Relaxed structures: InGa6AlN8

One point defect at a time was put into InGa6AlN8: N vacancy (next to 3 Ga and 1 In); Ga vacancy; Ga interstitial. The perfect cell has 32 atoms. Its lattice was held, and the atoms relaxed.

InGa6AlN8 (F-43m), relaxed in PBEsol (VASP):
{"group": "F-43m", "cell": {"a": 9.094}, "sites": [["Al", "4b", 0, 0, 0.5], ["Ga", "24g", 0.0004, 0.25, 0.25], ["In", "4a", 0, 0, 0], ["N", "16e", 0.1227, 0.1227, 0.6227], ["N", "16e", 0.1323, 0.1323, 0.1323]]}

A neutral N vacancy (next to 3 Ga and 1 In) in InGa6AlN8 (F-43m), 32-atom cell, spin-polarized, relaxed in PBEsol (VASP):
31
Lattice="4.5468 -4.5468 0 4.5468 4.5468 0 0 0 9.0935" pbc="T T T"
Al 4.545 -0.002 0.003
Ga 6.81 2.263 0.025
Ga 2.363 2.363 0.094
N 3.406 -3.379 1.143
N 1.168 -1.141 1.143
N 5.659 -1.106 1.129
N 3.441 1.113 1.129
Ga 4.538 -2.29 2.269
Ga 2.257 -0.009 2.269
Ga 6.863 0.014 2.252
Ga 4.56 2.316 2.252
N 3.337 -1.209 3.34
N 5.742 1.195 3.316
N 1.103 1.103 3.439
N 3.415 3.415 3.441
Ga 6.807 2.26 4.529
Al 4.531 4.531 4.548
In 4.54 -0.007 4.563
Ga 2.253 2.253 4.561
N 7.942 1.085 5.655
N 5.632 3.396 5.655
N 5.72 -1.256 5.799
N 3.29 1.173 5.799
Ga 6.8 -0.024 6.845
Ga 4.523 2.253 6.845
Ga 4.482 -2.308 6.852
Ga 2.239 -0.065 6.852
N 3.375 3.375 7.927
N 3.422 -1.125 8.004
N 5.653 1.106 7.989
In 0.238 0.238 8.846

A neutral N vacancy (next to 3 Ga and 1 In) in InGa6AlN8 (F-43m), 32-atom cell, spin-polarized, relaxed in r2SCAN (VASP):
31
Lattice="4.5549 -4.5549 0 4.5549 4.5549 0 0 0 9.1097" pbc="T T T"
Al 4.554 -0.001 0.005
Ga 6.824 2.269 0.026
Ga 2.352 2.352 0.089
N 3.414 -3.382 1.146
N 1.173 -1.141 1.146
N 5.666 -1.098 1.133
N 3.457 1.111 1.133
Ga 4.547 -2.291 2.272
Ga 2.264 -0.008 2.272
Ga 6.874 0.018 2.254
Ga 4.573 2.319 2.254
N 3.344 -1.21 3.348
N 5.751 1.196 3.324
N 1.102 1.102 3.449
N 3.424 3.424 3.449
Ga 6.817 2.263 4.532
In 4.549 -0.006 4.57
Ga 2.256 2.256 4.573
Al 4.538 4.538 4.554
N 7.956 1.083 5.656
N 5.638 3.401 5.656
N 5.728 -1.257 5.809
N 3.298 1.173 5.809
Ga 4.49 -2.318 6.865
Ga 2.237 -0.065 6.865
Ga 6.813 -0.026 6.861
Ga 4.528 2.259 6.861
N 3.382 3.382 7.949
N 3.432 -1.123 8.019
N 5.66 1.105 8.007
In 0.246 0.246 8.858

A neutral Ga vacancy in InGa6AlN8 (F-43m), 32-atom cell, spin-polarized, relaxed in PBEsol (VASP):
{"group": "C2", "cell": {"a": 9.094, "b": 9.094, "c": 9.094, "beta": 90.0}, "sites": [["Al", "4c", 0.2472, 0.7486, 0.2479], ["Ga", "2a", 0, 0.2495, 0], ["Ga", "2a", 0, 0.7493, 0], ["Ga", "2b", 0, 0.7504, 0.5], ["Ga", "4c", 0.0031, 0.5044, 0.7504], ["Ga", "4c", 0.0034, 0.9962, 0.7521], ["Ga", "4c", 0.2495, 0.4998, 0.9984], ["Ga", "4c", 0.2496, 0.501, 0.5095], ["In", "4c", 0.2393, 0.2543, 0.2546], ["N", "4c", 0.1158, 0.1165, 0.1187], ["N", "4c", 0.12, 0.624, 0.6214], ["N", "4c", 0.1206, 0.4, 0.3807], ["N", "4c", 0.1216, 0.8783, 0.8847], ["N", "4c", 0.1257, 0.6272, 0.123], ["N", "4c", 0.1262, 0.8718, 0.3697], ["N", "4c", 0.1269, 0.3718, 0.8714], ["N", "4c", 0.1472, 0.1063, 0.6428]]}

A neutral Ga vacancy in InGa6AlN8 (F-43m), 32-atom cell, spin-polarized, relaxed in r2SCAN (VASP) (doubtful):
{"group": "C2", "cell": {"a": 9.11, "b": 9.11, "c": 9.11, "beta": 90.0}, "sites": [["Al", "4c", 0.2474, 0.7509, 0.2474], ["Ga", "2a", 0, 0.2495, 0], ["Ga", "2a", 0, 0.75, 0], ["Ga", "2b", 0, 0.7501, 0.5], ["Ga", "4c", 0.001, 0.9972, 0.7527], ["Ga", "4c", 0.0043, 0.5036, 0.7511], ["Ga", "4c", 0.2487, 0.5002, 0.5059], ["Ga", "4c", 0.2498, 0, 0.9997], ["In", "4c", 0.2419, 0.251, 0.2533], ["N", "4c", 0.1165, 0.1164, 0.1173], ["N", "4c", 0.1196, 0.6219, 0.6197], ["N", "4c", 0.1205, 0.879, 0.8831], ["N", "4c", 0.1215, 0.3972, 0.3762], ["N", "4c", 0.1262, 0.6281, 0.1249], ["N", "4c", 0.1272, 0.8722, 0.3706], ["N", "4c", 0.1281, 0.3723, 0.8725], ["N", "4c", 0.145, 0.11, 0.6438]]}

A neutral Ga interstitial in InGa6AlN8 (F-43m), 32-atom cell, relaxed in PBEsol (VASP):
33
Lattice="4.5468 -4.5468 0 4.5468 4.5468 0 0 0 9.0935" pbc="T T T"
In 4.561 -4.483 0.024
N 5.615 -0.774 0.819
N 7.807 1.268 1.095
N 3.339 1.22 1.173
N 5.724 3.337 1.175
Ga 4.408 -2.024 1.893
Ga 6.769 0.125 2.196
Ga 4.622 2.284 2.292
Ga 2.287 -0.282 2.361
Ga 6.482 -2.452 2.517
N 3.43 -1.353 3.368
N 5.748 1.208 3.377
N 3.438 3.422 3.434
N 1.519 0.761 3.844
In 4.551 -0.047 4.531
Al 0.046 -0.041 4.615
Ga 6.842 2.23 4.587
Ga 2.352 2.246 4.894
N 3.457 -3.443 5.68
N 5.686 3.38 5.697
N 5.739 -1.164 5.831
N 3.475 1.144 5.878
Ga 4.502 -2.236 6.843
Ga 2.246 0.001 6.805
Ga 6.811 0.068 6.85
Ga 4.576 2.338 6.84
N 5.735 -3.311 7.859
N 7.922 -1.126 7.869
N 5.644 1.213 7.926
N 3.384 -1.06 7.972
Ga 6.733 -2.117 8.966
Al 4.425 0.203 8.963
Ga 6.763 2.321 9.008

A neutral Ga interstitial in InGa6AlN8 (F-43m), 32-atom cell, relaxed in r2SCAN (VASP):
33
Lattice="4.5549 -4.5549 0 4.5549 4.5549 0 0 0 9.1097" pbc="T T T"
In 4.571 -4.486 0.034
N 5.58 -0.799 0.804
N 7.766 1.226 1.093
N 3.346 1.24 1.181
N 5.735 3.34 1.176
Ga 4.383 -2.082 1.879
Ga 6.755 0.062 2.225
Ga 4.637 2.294 2.315
Ga 2.276 -0.273 2.368
Ga 6.453 -2.465 2.506
N 3.432 -1.356 3.354
N 5.76 1.199 3.388
N 3.546 3.46 3.485
N 1.543 0.772 3.855
In 4.552 -0.054 4.537
Al 0.091 -0.024 4.646
Ga 6.86 2.226 4.589
Ga 2.393 2.295 4.856
N 3.48 -3.442 5.695
N 5.716 3.389 5.721
N 5.762 -1.161 5.835
N 3.48 1.164 5.875
Ga 2.261 0.016 6.813
Ga 4.582 2.348 6.849
Ga 4.522 -2.23 6.857
Ga 6.825 0.074 6.862
N 5.743 -3.319 7.873
N 7.935 -1.123 7.89
N 5.637 1.211 7.938
N 3.384 -1.057 7.99
Ga 6.728 -2.113 8.976
Al 4.424 0.209 8.979
Ga 6.76 2.315 9.021
